Gd2Co3Ge5 (Ibam)

The starting structure is that of Ce2Co3Ge5 (Ima2), with Ce replaced by Gd.

Method
VASP relaxed the atoms and the lattice in PBE+U, with PBE PAW potentials (Co, Ge_d, Gd), a 520 eV cutoff, Gaussian smearing of 0.1 eV, U = 6 eV on Gd f and 5×5×5 k-points along the computed cell's own vectors. The spins are collinear and spin–orbit coupling is left out, so no moment has an orbital part. An atom's moment is the part within a sphere round it, so the atoms' moments needn't add up to the cell's. In a test, such moments on V to Ni lay typically 0.2 to 0.4 μB from measured ordered moments. In a test, a search of spin orders like the one below ended with antiparallel spins for three in four known antiferromagnets, and with parallel ones for seven in eight ferromagnets.

Computing times, on virtual CPUs of a shared Intel Xeon server
Method | k-points | Work | Runs | Total CPU time
PBE+U (VASP) | 5×5×5 | 1 cell of 20 atoms, relaxed | 5 | 42 h
A total includes any relaxation, mostly from another method's geometry, and further runs for band edges, spin states, other properties or references, whose cells and meshes can differ.

The PBE+U formation energy is against the pure elements, each relaxed by the same method, and has no fitted corrections. In a test on known compounds, such values lay typically 0.05 eV per atom from measured enthalpies, and over 0.18 in one case of ten. It doesn't show whether the crystal is stable against other compounds.

Structure
The crystal is orthorhombic (Ibam). Its 20-atom cell in JSON:
{"lattice_angstrom": [[-2.9137, 5.8676, 4.8725], [2.9137, -5.8676, 4.8725], [2.9137, 5.8676, -4.8725]], "species": ["Co", "Co", "Co", "Co", "Co", "Co", "Ge", "Ge", "Ge", "Ge", "Ge", "Ge", "Ge", "Ge", "Ge", "Ge", "Gd", "Gd", "Gd", "Gd"], "fractional": [[0.75, 0.25, 0.5], [0.75, 0.75, 0.0], [0.0055, 0.3945, 0.111], [0.4944, 0.6054, 0.389], [0.2165, 0.1054, 0.611], [0.2835, 0.8945, 0.889], [0.25, 0.75, 0.5], [0.25, 0.25, 0.0], [0.9769, 0.25, 0.7269], [0.523, 0.25, 0.2731], [0.523, 0.75, 0.7731], [0.9769, 0.75, 0.2269], [0.8191, 0.1633, 0.1558], [0.6809, 0.8367, 0.3442], [0.4925, 0.3367, 0.6558], [0.0075, 0.6633, 0.8442], [0.6207, 0.2339, 0.8868], [0.8792, 0.766, 0.6132], [0.1528, 0.266, 0.3868], [0.3471, 0.7339, 0.1132]]}

Spin moments in μB, in the same order of atoms:
PBE+U: −0.61 −0.61 −0.07 −0.07 −0.07 −0.07 0.00 0.00 −0.01 −0.01 −0.01 −0.01 −0.01 −0.01 −0.01 −0.01 6.90 6.90 6.90 6.90

Results
Net spin moment of the 20-atom cell: PBE+U gives 27.26 μB
Formation energy: PBE+U gives −0.564 eV/atom
Volume: PBE+U gives 16.66 Å³ per atom

In PBE+U the state given has antiparallel spins that don't cancel, and no gap or one of under 0.1 eV. Its spins started with sizes of 2.5 μB on Co and 7 μB on Gd. The crystal was first relaxed from a start with the spin of Gd opposed to those of the 3d metals, and two other patterns of signs were then tried at that geometry. The first state is the one given. The nearest other had parallel spins, with a net moment of 29.77 μB for this cell, and lay within 1 meV per atom of Co or Gd of it, above or below. So small a difference leaves the true order open. The relaxation kept the symmetry of the atoms and their starting spins. Any distortions of under 0.02 Å were then averaged out. The crystal started in the space group Ima2 and ended in Ibam.